Orthorhombic WMoGeSi3 from first principles

The starting structure is that of WSi2 (I4/mmm), with 1/4 of the Si replaced by Ge and 1/2 of the W replaced by Mo in one ordered arrangement.

GPAW relaxed the cell in PBEsol, with GPAW's PBE PAW data sets, plane waves to 500 eV, Gaussian smearing of 0.1 eV. A copy was also relaxed with the machine-learned potential SevenNet-l3i5.

Computing times, on virtual CPUs of a shared server
Method | k-points | One run
PBEsol (GPAW) | 8×9×9 | 3.5 min on 2 CPUs
SevenNet-l3i5 | n/a | under 1 s on 1 CPU
One run is the wall time to compute the 6-atom cell from scratch, at fixed geometry with those k-points, plus any analysis of its bands, orbitals and charges, which differs between methods.

The density of states is a broadened average over interpolated bands, and can be 20% or more from the value at the Fermi level itself. The orbitals' densities at the program's own Fermi level add up to more than the PBEsol density of states. Two such values in three are over 10% too low, and some by half.

The crystal is orthorhombic (Amm2). Its primitive cell in extended XYZ format, in Å:
6
Lattice="4.566 0 0 0 2.2812 3.9569 0 -2.2812 3.9569" pbc="T T T"
Si 0 0 2.65
Si 2.283 0 1.298
Si 2.283 0 6.629
Ge 0 0 5.275
Mo 0 0 0.004
W 2.283 0 3.928

At 0 K, SevenNet-l3i5 finds no imaginary vibration in a supercell of 48 atoms.

Formation energy (eV/atom): PBEsol gives −0.411, SevenNet-l3i5 gives −0.325
Volume per atom (Å³): PBEsol gives 13.74, SevenNet-l3i5 gives 14.12
Bulk modulus (GPa): SevenNet-l3i5 gives 214
Density of states at E_F (states/eV per atom): PBEsol gives 0.11

It has no band gap in PBEsol, and the states at the Fermi level are mainly Mo d and W d.